Relaxed structures: AuGaAl

One point defect at a time was put into strained AuGaAl: Al-on-Ga antisite; Au-on-Ga antisite; Ga-on-Au antisite. The perfect cell has 24 atoms. Its lattice was held, and the atoms relaxed.

AuGaAl (I-4m2), under +4.5% of biaxial strain in the (001) plane, relaxed in PBEsol (VASP):
{"group": "I-4m2", "cell": {"a": 4.45, "c": 5.673}, "sites": [["Al", "2c", 0, 0.5, 0.25], ["Au", "2a", 0, 0, 0], ["Ga", "2d", 0, 0.5, 0.75]]}

A neutral Al-on-Ga antisite in AuGaAl (I-4m2), under +4.5% of biaxial strain in the (001) plane, 24-atom cell, relaxed in PBEsol (VASP):
{"group": "I-4m2", "cell": {"a": 8.899, "c": 11.346}, "sites": [["Al", "2a", 0, 0, 0], ["Al", "2c", 0, 0.5, 0.25], ["Al", "2d", 0, 0.5, 0.75], ["Al", "4e", 0, 0, 0.2525], ["Al", "8g", 0.249, 0.249, 0], ["Au", "8i", 0, 0.2462, 0.8754], ["Au", "8i", 0, 0.251, 0.3764], ["Ga", "2b", 0, 0, 0.5], ["Ga", "4f", 0, 0.5, 0.5022], ["Ga", "8h", 0.2499, 0.2501, 0.25]]}

A neutral Au-on-Ga antisite in AuGaAl (I-4m2), under +4.5% of biaxial strain in the (001) plane, 24-atom cell, relaxed in PBEsol (VASP):
{"group": "I-4m2", "cell": {"a": 8.899, "c": 11.346}, "sites": [["Al", "2c", 0, 0.5, 0.25], ["Al", "2d", 0, 0.5, 0.75], ["Al", "4e", 0, 0, 0.2412], ["Al", "8g", 0.2457, 0.2457, 0], ["Au", "2a", 0, 0, 0], ["Au", "8i", 0, 0.2484, 0.3743], ["Au", "8i", 0, 0.2617, 0.8714], ["Ga", "2b", 0, 0, 0.5], ["Ga", "4f", 0, 0.5, 0.004], ["Ga", "8h", 0.2492, 0.2508, 0.25]]}

A neutral Ga-on-Au antisite in AuGaAl (I-4m2), under +4.5% of biaxial strain in the (001) plane, 24-atom cell, relaxed in PBEsol (VASP):
{"group": "I-4m2", "cell": {"a": 8.899, "c": 11.346}, "sites": [["Al", "8i", 0, 0.2485, 0.3746], ["Al", "8i", 0, 0.2585, 0.8721], ["Au", "2b", 0, 0, 0.5], ["Au", "4f", 0, 0.5, 0.001], ["Au", "8h", 0.2499, 0.2501, 0.75], ["Ga", "2a", 0, 0, 0], ["Ga", "8i", 0, 0.2482, 0.6238], ["Ga", "8i", 0, 0.2498, 0.1247]]}
